Relaxed structures: InGaSSe

In a sheet of InGaSSe, every In atom was replaced by Li, Ag, Hg or Tl. Each began in the structure of InGaSSe, and the atoms and the in-plane lattice relaxed within its symmetry.

A sheet of LiGaSSe, unstable to distortion according to a learned potential, relaxed in PBEsol (GPAW):
4
Lattice="3.6515 0 0 -1.8257 3.1623 0 0 0 17.8862" pbc="T T F"
Li 1.826 1.054 6.991
S 0 0 7.921
Ga 1.826 1.054 9.779
Se 0 0 11.123

A sheet of AgGaSSe, unstable to distortion according to a learned potential, relaxed in PBEsol (GPAW):
4
Lattice="3.9566 0 0 -1.9783 3.4266 0 0 0 17.8134" pbc="T T F"
S 0 0 7.118
Ag 1.978 1.142 7.483
Ga 1.978 1.142 9.981
Se 0 0 11.086

A sheet of HgGaSSe, relaxed in PBEsol (GPAW):
4
Lattice="3.9406 0 0 -1.9703 3.4126 0 0 0 17.8771" pbc="T T F"
S 0 0 6.681
Hg 1.97 1.138 7.63
Ga 1.97 1.138 10.191
Se 0 0 11.293

A sheet of AgGaSSe, held on the lattice of InGaSSe, relaxed in PBEsol (GPAW):
4
Lattice="3.7898 0 0 -1.8949 3.2821 0 0 0 18.0071" pbc="T T F"
S 0 0 6.944
Ag 1.895 1.094 7.655
Ga 1.895 1.094 10.156
Se 0 0 11.329
